Crystal record: FeNi6 (R-3)

The starting structure is that of Ni (Fm-3m), with 1/7 of the Ni replaced by Fe in one ordered arrangement.

How was it computed?
Our DFT code relaxed the cell in r2SCAN, with our DFT code's soft PAW datasets, plane waves to 500 eV, Gaussian smearing of 0.1 eV. That geometry also served for the hybrid HSE06 (our DFT code). A copy was also relaxed with PBEsol (our DFT code).

Computing times, on virtual CPUs of a shared AMD EPYC server
Method | k-points | One run
r2SCAN (our DFT code) | 9×9×9 | 72 s on 2 CPUs
r2SCAN (VASP) | 9×9×9 | not given
PBEsol (our DFT code) | 9×9×9 | 71 s on 1 CPU
r2SCAN+SOC (VASP) | 9×9×9 | not given
HLE17 (VASP) | 9×9×9 | not given
r2SCAN+rVV10 (our DFT code) | 9×9×9 | 72 s on 1 CPU
HISS (our DFT code) | 9×9×9 | 77 s on 16 CPUs
HSE06 (our DFT code) | 9×9×9 | 65 s on 16 CPUs
PBEsol+DMFT (w2dynamics) | 8×8×8 | not given
One run is the wall time to compute the 7-atom cell from scratch, at fixed geometry with those k-points, plus any analysis of its bands, orbitals and charges, which differs between methods. DMFT's k-points and times are for primitive cells, which can have fewer atoms, and one run covers its bands and all the iterations of its loop.

r2SCAN tends to overstate a metal's moments. HSE06 tends to make a metal's bands too wide and its moments too large, so a GGA is often nearer to measurement. The density of states is a broadened average over interpolated bands, and can be 20% or more from the value at the Fermi level itself. Bulk FeNi6 was computed with parallel spins. At its relaxed geometry under PBEsol, one antiparallel start ends about 45 meV per magnetic atom higher, and no other order was tried.

What does the calculation predict?
Property | r2SCAN | HSE06 | PBEsol
Formation energy (eV/atom) | −0.047 | n/a | −0.037
Spin moment per atom (μB) | 1.04 | 1.16 | 0.90
Volume per atom (Å³) | 10.70 | n/a | 10.50
Bulk modulus (GPa) | n/a | n/a | 227
Density of states at E_F (states/eV per atom) | 1.00 | 0.32 | 1.17
Shear modulus (GPa) | n/a | n/a | 106

It has no band gap in r2SCAN, and the states at the Fermi level are mainly Ni d. It has none in HISS or HSE06 either. Dynamical mean-field theory (PBEsol+DMFT in w2dynamics; U = 6.6 eV and J = 0.82 eV on Fe d; U = 8.5 eV and J = 0.93 eV on Ni d) describes the paramagnet at 600 K. Such results depend on U and J. The paramagnet is a metal whose carriers scatter off the localised d electrons of Fe, so no mass enhancement is given. It has unscreened d moments of up to 2.5 μB.

What is known of its stability?
At 0 K, PBEsol finds no imaginary vibration at the zone centre.

Where are the atoms?
The crystal is trigonal (R-3). Its primitive cell in extended XYZ format, in Å:
7
Lattice="3.2709 1.8885 2.0214 -3.2709 1.8885 2.0214 0 -3.777 2.0214" pbc="T T T"
Fe 0 0 3.032
Ni -1.863 -1.625 3.049
Ni 2.339 -0.801 3.049
Ni -2.339 0.801 3.015
Ni 1.863 1.625 3.015
Ni -0.476 2.426 3.049
Ni 0.476 -2.426 3.015